Zn3Sn3SbP5 (Cm)

This crystal was derived from ZnSnAs2 (R3m) by replacing As by P, then replacing 16.7% of the P by Sb in an ordered pattern.

Our DFT code relaxed the cell in r2SCAN, with our DFT code's soft PAW datasets, plane waves to 500 eV, Gaussian smearing of 0.1 eV. A copy was also relaxed with PBEsol (our DFT code).

Computing times, on virtual CPUs of a shared Intel Xeon server
Method | k-points | One run
r2SCAN (our DFT code) | 5×6×6 | 3.2 min on 4 CPUs
r2SCAN (VASP) | 5×6×6 | not given
PBEsol (our DFT code) | 5×6×6 | 3.5 min on 2 CPUs
HISS (our DFT code) | 3×3×3 | 4 min on 2 CPUs
HSE06 (our DFT code) | 5×6×6 | 6.4 min on 8 CPUs
One run is the wall time to compute the 12-atom cell from scratch, at fixed geometry with those k-points, plus any analysis of its bands, orbitals and charges, which differs between methods.

The formation energy's elemental references include orthorhombic P. The density of states is a broadened average over interpolated bands, and can be 20% or more from the value at the Fermi level itself.

Method | Formation energy (eV/atom) | Volume per atom (Å³) | Density of states within 0.4 eV of E_F (states/eV per atom)
r2SCAN | −0.159 | 23.95 | 0.10
PBEsol | −0.087 | 23.56 | 0.14

It has no band gap in r2SCAN.

Its r2SCAN energy of mixing from ZnSnP2 and ZnSnSb2 in the R3m structure is +35 meV/atom.

The crystal is monoclinic (Cm). Its primitive cell in POSCAR format:
Zn3Sn3SbP5
1.0
2.0389 1.1771 6.6222
-6.1258 -3.5367 0.0038
0.004 -7.0804 0.0019
Zn Sb P Sn
3 1 5 3
Direct
0.0103 0.0048 0.9696
0.0124 0.3644 0.3333
0.0103 0.6411 0.6971
0.9479 0.9822 0.3333
0.9257 0.3093 0.6648
0.9257 0.6408 0.0018
0.3828 0.4609 0.3333
0.382 0.7911 0.6731
0.382 0.1308 0.9936
0.5378 0.8468 0.3333
0.551 0.1842 0.666
0.551 0.5168 0.0007